Crystal record: CsRbAl2S4 (C2)

This crystal was derived from RbAlS2 (C2/c) by replacing 50% of the Rb by Cs in an ordered pattern.

Method
Structure relaxed by r2SCAN in our DFT code. Also run on that structure: the hybrid HSE06 (our DFT code). Relaxed separately: PBEsol (our DFT code).

Computing times, on virtual CPUs of a shared AMD EPYC server
Method | k-points | One run
r2SCAN (our DFT code) | 5×5×5 | 86 s on 1 CPU
PBEsol (our DFT code) | 5×5×5 | 47 s on 1 CPU
r2SCAN+D4 (our DFT code) | 5×5×5 | 43 s on 1 CPU
r2SCAN-L (VASP) | 5×5×5 | not given
PBE0 (Quantum ESPRESSO) | 3×3×3 | not given
HSE06 (our DFT code) | 3×3×3 | 58 s on 1 CPU
One run is the wall time to compute the 8-atom cell from scratch, at fixed geometry with those k-points, plus any analysis of its bands, orbitals and charges, which differs between methods.

The formation energy's elemental references include the S8 molecule.

Properties
Band gap (eV): r2SCAN gives 3.95, HSE06 gives 4.40, PBEsol gives 3.32
Formation energy (eV/atom): r2SCAN gives −1.555, PBEsol gives −1.335
Volume per atom (Å³): r2SCAN gives 30.06, PBEsol gives 29.00
Mean static permittivity: r2SCAN gives 7.7, PBEsol gives 8.7
Bulk modulus (GPa): PBEsol gives 17

In r2SCAN the gap is nearly direct; the valence edge is mainly S p; the conduction edge is mainly Rb s, S s and Cs s. The cohesive energies that follow leave out zero-point motion and spin-orbit coupling. Auxiliary-field quantum Monte Carlo (AFQMC, in our DFT code with VASP) gives a cohesive energy of 4.15 ± 0.08 eV/atom at the r2SCAN geometry, while PBEsol gives 4.16, r2SCAN gives 4.09, Hartree-Fock gives 2.85 and the RPA on Hartree-Fock's orbitals gives 3.90.

Stability
At 0 K, r2SCAN finds no imaginary vibration at the zone centre. Its r2SCAN energy of mixing from RbAlS2 and CsAlS2 in the C2/c structure is +4 meV/atom.

Structure
The crystal is monoclinic (C2). Its primitive cell in JSON:
{"lattice_angstrom": [[3.7342, -6.0536, 0.0342], [3.7342, 6.0536, 0.0342], [-2.2744, 0.0, 5.2984]], "species": ["Al", "Al", "S", "S", "S", "S", "Cs", "Rb"], "fractional": [[0.4972, 0.5028, 0.25], [0.5036, 0.4964, 0.75], [0.7813, 0.5817, 0.0959], [0.2206, 0.4194, 0.9045], [0.4183, 0.2187, 0.4041], [0.5806, 0.7794, 0.5955], [0.8541, 0.1459, 0.25], [0.1442, 0.8558, 0.75]]}